Crystal record: EuCo4P3 (P4/mmm)

This crystal was derived from EuCu4P3 (P4/mmm) by replacing Cu by Co.

How was it computed?
We optimised the atoms and lattice with plane-wave PBEsol, keeping the symmetry. For comparison we relaxed it with the hybrid HSE06.

Computing times, on virtual CPUs of a shared AMD EPYC server
Method | k-points | One run
PBEsol | 10×10×5 | 52 s on 1 CPU
r2SCAN | 10×10×5 | 71 s on 1 CPU
HSE06 | 8×8×4 | 64 s on 8 CPUs
One run is the wall time to compute the 8-atom cell from scratch, at fixed geometry with those k-points, plus any analysis of its bands, orbitals and charges, which differs between methods.

The formation energy's elemental references include orthorhombic P. PBEsol: Without U the 4f levels lie too near the Fermi level. HSE06: An open 4f shell can settle in one of several states, which need not be the lowest. HSE06 tends to make a metal's bands too wide and its moments too large, so a GGA is often nearer to measurement. Bulk EuCo4P3 was computed with parallel spins. At its relaxed geometry under PBEsol, the lower of two antiparallel starts ends within 15 meV per magnetic atom, so the true order is left open.

Where are the atoms?
data_EuCo4P3
_symmetry_space_group_name_H-M 'P4/mmm'
_symmetry_Int_Tables_number 123
_cell_length_a 3.643
_cell_length_b 3.643
_cell_length_c 7.963
_cell_angle_alpha 90
_cell_angle_beta 90
_cell_angle_gamma 90
loop_
_atom_site_label
_atom_site_fract_x
_atom_site_fract_y
_atom_site_fract_z
P1 0 0 0.5
P2 0.5 0.5 0.1917
Co1 0 0.5 0.3388
Eu1 0 0 0

What is known of its stability?
At 0 K, PBEsol finds no imaginary vibration at the zone centre.

What does the calculation predict?
Method | Formation energy (eV/atom) | Spin moment per atom (μB) | Volume per atom (Å³) | Bulk modulus (GPa)
PBEsol | −0.895 | 0.86 | 13.21 | 132
HSE06 | −0.517 | 0.86 | 13.56 | n/a

It has no band gap in PBEsol, and the states at the Fermi level are mainly Co d and Eu f. It has none in HSE06 either.